Hexagonal ZrNbC from first principles

ZrNbC was built from ZrWC (P-62m; itself made from ZrRuSi by substitution) by replacing W by Nb.

How was it computed?
r2SCAN: meta-GGA DFT (our DFT code), gave the structure
HSE06: hybrid DFT (our DFT code), at the r2SCAN geometry
PBEsol: plane-wave DFT (our DFT code), relaxed for itself
HSE12+SOC: hybrid DFT (our DFT code), at the r2SCAN geometry

Computing times, on virtual CPUs of a shared AMD EPYC server
Method | k-points | One run
r2SCAN (our DFT code) | 6×6×10 | 46 s on 1 CPU
r2SCAN (VASP) | 6×6×10 | not given
PBEsol (our DFT code) | 6×6×10 | 29 s on 1 CPU
LAK (VASP) | 6×6×10 | not given
SCAN+rVV10 (VASP) | 6×6×10 | not given
HSE06 (our DFT code) | 6×6×10 | 48 s on 6 CPUs
HSE12+SOC (our DFT code) | 6×6×10 | 3.7 min on 16 CPUs
PBEsol+DMFT (w2dynamics) | 14×8×8 | not given
One run is the wall time to compute the 9-atom cell from scratch, at fixed geometry with those k-points, plus any analysis of its bands, orbitals and charges, which differs between methods. DMFT's k-points and times are for primitive cells, which can have fewer atoms, and one run covers its bands and all the iterations of its loop.

The formation energy's elemental references include diamond-cubic C. HSE06 tends to make a metal's bands too wide and its moments too large, so a GGA is often nearer to measurement. HSE12+SOC tends to make a metal's bands too wide and its moments too large, so a GGA is often nearer to measurement. HSE12 is a refit of the screened hybrid HSE06, with more exact exchange. The density of states is a broadened average over interpolated bands, and can be 20% or more from the value at the Fermi level itself.

Where are the atoms?
The crystal is hexagonal (P-62m). Its primitive cell in extended XYZ format, in Å:
9
Lattice="6.531 0 0 -3.2655 5.656 0 0 0 3.4497" pbc="T T T"
C 0 0 1.725
C 3.266 1.885 0
C 0 3.771 0
Zr 1.336 2.314 1.725
Zr 3.859 0 1.725
Zr -1.929 3.342 1.725
Nb -0.815 1.411 0
Nb 1.629 0 0
Nb 2.451 4.245 0

What is known of its stability?
At 0 K, PBEsol finds it unstable, with imaginary vibration at the zone centre (down to 198i cm⁻¹).

What does the calculation predict?
Property | Method and value
Formation energy (eV/atom) | r2SCAN gives −0.162, PBEsol gives −0.145
Volume per atom (Å³) | r2SCAN gives 14.16, PBEsol gives 13.80
Density of states at E_F (states/eV per atom) | r2SCAN gives 0.76, HSE06 gives 0.63, PBEsol gives 0.77, HSE12+SOC gives 0.51
Highest phonon at Γ (cm⁻¹) | PBEsol gives 436

It has no band gap in r2SCAN, and the states at the Fermi level are mainly Nb d and Zr d. It has none in HSE06 or HSE12+SOC either. Dynamical mean-field theory (PBEsol+DMFT in w2dynamics; U = 3 eV and J = 0.48 eV on Nb d) describes the paramagnet at 600 K. Such results depend on U and J. The paramagnet is a Fermi liquid. It has a mass enhancement of 1.1 and no large unscreened d moment.